Relaxed structures: Au2CuAsO4

In Au2CuAsO4, every As atom was replaced by P, Sb or Bi. Each began in the structure of Au2CuAsO4, and the atoms and the lattice relaxed within its symmetry.

Au2CuPO4 (P1), held on the lattice of Au2CuAsO4, relaxed in PBEsol (VASP):
8
Lattice="5.331 0.7625 -0.043 1.176 5.3784 0.3165 2.7105 2.9741 4.3067" pbc="T T T"
O 1.424 2.855 1.121
O 4.326 4.145 1.676
P 5.711 3.671 2.208
Au 2.935 5.475 2.396
O 6.737 7.511 3.009
O 6.112 4.548 3.434
Au 8.071 4.008 4.228
Cu 5.42 6.603 4.22
